Relaxed structures: BiFeO3

In BiFeO3, one Bi atom in 6 was replaced by Sn or Pb. All runs used one cell of 30 atoms, in which the atoms and the lattice relaxed.

Pb substituting for Bi in BiFeO3 (R3c), 1 in 6, spin-polarized, relaxed in PBEsol (VASP):
30
Lattice="-5.5221 0 0 2.7611 -4.7823 0 0 0 13.5812" pbc="T T T"
Bi 0 0 0.104
O -3.863 -2.703 0.618
O -1.25 -1.994 0.618
O -3.17 -0.085 0.618
Fe 0 -3.188 1.49
Bi -2.761 -1.594 2.376
O 1.114 -4.298 2.875
O -1.518 -3.598 2.875
O 0.404 -1.669 2.875
Fe 0 0 3.821
Bi 0 -3.188 4.582
O -3.159 -3.229 5.087
O -1.146 -1.121 5.087
O -3.979 -0.432 5.087
Fe -2.761 -1.594 5.957
Pb 0 0 6.98
O -1.533 -2.56 7.474
O -4.212 -2.175 7.474
O -2.538 -0.047 7.474
Fe 0 -3.188 8.329
Bi -2.761 -1.594 9.128
O -1.111 -4.244 9.69
O 1.47 -3.623 9.69
O -0.359 -1.698 9.69
Fe 0 0 10.578
Bi 0 -3.188 11.419
O -2.372 -3.271 11.944
O -4.408 -1.092 11.944
O -1.503 -0.419 11.944
Fe -2.761 -1.594 12.831
